Relaxed structures: Ni2In

A uniaxial stress strained Ni2In along [001]. Positive strain is tensile. The atoms and the rest of the lattice relaxed, so that the only stress is the imposed one.

Ni2In (Pnma), +0.5% uniaxial strain along [001], relaxed in r2SCAN (VASP):
{"group": "Pnma", "cell": {"a": 5.304, "b": 3.914, "c": 7.835}, "sites": [["In", "4c", 0.1623, 0.25, 0.0964], ["Ni", "4c", 0.0831, 0.25, 0.7509], ["Ni", "4c", 0.1417, 0.25, 0.4242]]}

Ni2In (Pnma), +0.5% uniaxial strain along [001], relaxed in PBEsol (VASP):
{"group": "Pnma", "cell": {"a": 5.283, "b": 3.886, "c": 7.807}, "sites": [["In", "4c", 0.1611, 0.25, 0.0965], ["Ni", "4c", 0.0849, 0.25, 0.7511], ["Ni", "4c", 0.1407, 0.25, 0.4241]]}

Ni2In (Pnma), +1% uniaxial strain along [001], relaxed in r2SCAN (VASP):
{"group": "Pnma", "cell": {"a": 5.305, "b": 3.9, "c": 7.874}, "sites": [["In", "4c", 0.1619, 0.25, 0.0966], ["Ni", "4c", 0.0841, 0.25, 0.751], ["Ni", "4c", 0.1413, 0.25, 0.4237]]}

Ni2In (Pnma), +1% uniaxial strain along [001], relaxed in PBEsol (VASP):
{"group": "Pnma", "cell": {"a": 5.283, "b": 3.872, "c": 7.846}, "sites": [["In", "4c", 0.1608, 0.25, 0.0966], ["Ni", "4c", 0.0859, 0.25, 0.7511], ["Ni", "4c", 0.1404, 0.25, 0.4237]]}

Ni2In (Pnma), +1.5% uniaxial strain along [001], relaxed in r2SCAN (VASP):
{"group": "Pnma", "cell": {"a": 5.305, "b": 3.886, "c": 7.913}, "sites": [["In", "4c", 0.1617, 0.25, 0.0967], ["Ni", "4c", 0.0849, 0.25, 0.751], ["Ni", "4c", 0.1411, 0.25, 0.4232]]}

Ni2In (Pnma), +1.5% uniaxial strain along [001], relaxed in PBEsol (VASP):
{"group": "Pnma", "cell": {"a": 5.284, "b": 3.859, "c": 7.885}, "sites": [["In", "4c", 0.1605, 0.25, 0.0967], ["Ni", "4c", 0.0867, 0.25, 0.7511], ["Ni", "4c", 0.1401, 0.25, 0.4232]]}

Ni2In (Pnma), +1.5% uniaxial strain along [001], other dimensions held, relaxed in r2SCAN (VASP):
{"group": "Pnma", "cell": {"a": 5.303, "b": 3.927, "c": 7.913}, "sites": [["In", "4c", 0.1623, 0.25, 0.097], ["Ni", "4c", 0.0834, 0.25, 0.751], ["Ni", "4c", 0.1423, 0.25, 0.4241]]}

Ni2In (Pnma), +1.5% uniaxial strain along [001], other dimensions held, relaxed in PBEsol (VASP):
{"group": "Pnma", "cell": {"a": 5.283, "b": 3.899, "c": 7.885}, "sites": [["In", "4c", 0.1612, 0.25, 0.097], ["Ni", "4c", 0.085, 0.25, 0.751], ["Ni", "4c", 0.1414, 0.25, 0.424]]}
